Computed properties of Ta2RuPt (C2/m)

The starting structure is a calculated one from the Alexandria database (agm005604371).

Method
The geometry is from r2SCAN (our DFT code, 500 eV cutoff) under symmetry constraints. Single-point runs followed with the hybrid HSE06 (our DFT code) and the hybrid HISS+SOC (our DFT code). Values from PBEsol (our DFT code) follow a separate relaxation.

Computing times, on virtual CPUs of a shared AMD EPYC server
Method | k-points | One run
r2SCAN (our DFT code) | 7×7×7 | 97 s on 1 CPU
r2SCAN (VASP) | 7×7×7 | not given
PBEsol (our DFT code) | 7×7×7 | 55 s on 1 CPU
HSE06 (our DFT code) | 7×7×7 | 82 s on 8 CPUs
HISS+SOC (our DFT code) | 7×7×7 | 5.9 min on 16 CPUs
One run is the wall time to compute the 8-atom cell from scratch, at fixed geometry with those k-points, plus any analysis of its bands, orbitals and charges, which differs between methods.

HSE06 tends to make a metal's bands too wide and its moments too large, so a GGA is often nearer to measurement. HISS+SOC tends to make a metal's bands too wide and its moments too large, so a GGA is often nearer to measurement. HISS is a doubly range-separated hybrid on PBE, with exact exchange only at middle range. The density of states is a broadened average over interpolated bands, and can be 20% or more from the value at the Fermi level itself.

Structure
The crystal is monoclinic (C2/m). Its primitive cell in extended XYZ format, in Å:
8
Lattice="4.655 -2.8552 -0.0132 4.655 2.8552 -0.0132 -0.1829 0 4.8349" pbc="T T T"
Ru 0.955 0 3.781
Ru 8.172 0 1.027
Ta 5.795 -1.439 1.419
Ta 3.332 1.439 3.389
Ta 3.332 -1.439 3.389
Ta 5.795 1.439 1.419
Pt 3.461 0 0.862
Pt 5.667 0 3.946

Stability
At 0 K, PBEsol finds it unstable against strain.

Properties
Property | Method and value
Formation energy (eV/atom) | r2SCAN gives −0.486, PBEsol gives −0.448
Volume per atom (Å³) | r2SCAN gives 16.06, PBEsol gives 15.81
Density of states at E_F (states/eV per atom) | r2SCAN gives 0.72, HSE06 gives 0.53, PBEsol gives 0.83, HISS+SOC gives 0.48
Highest phonon at Γ (cm⁻¹) | PBEsol gives 208

It has no band gap in r2SCAN. It has none in HSE06 or HISS+SOC either.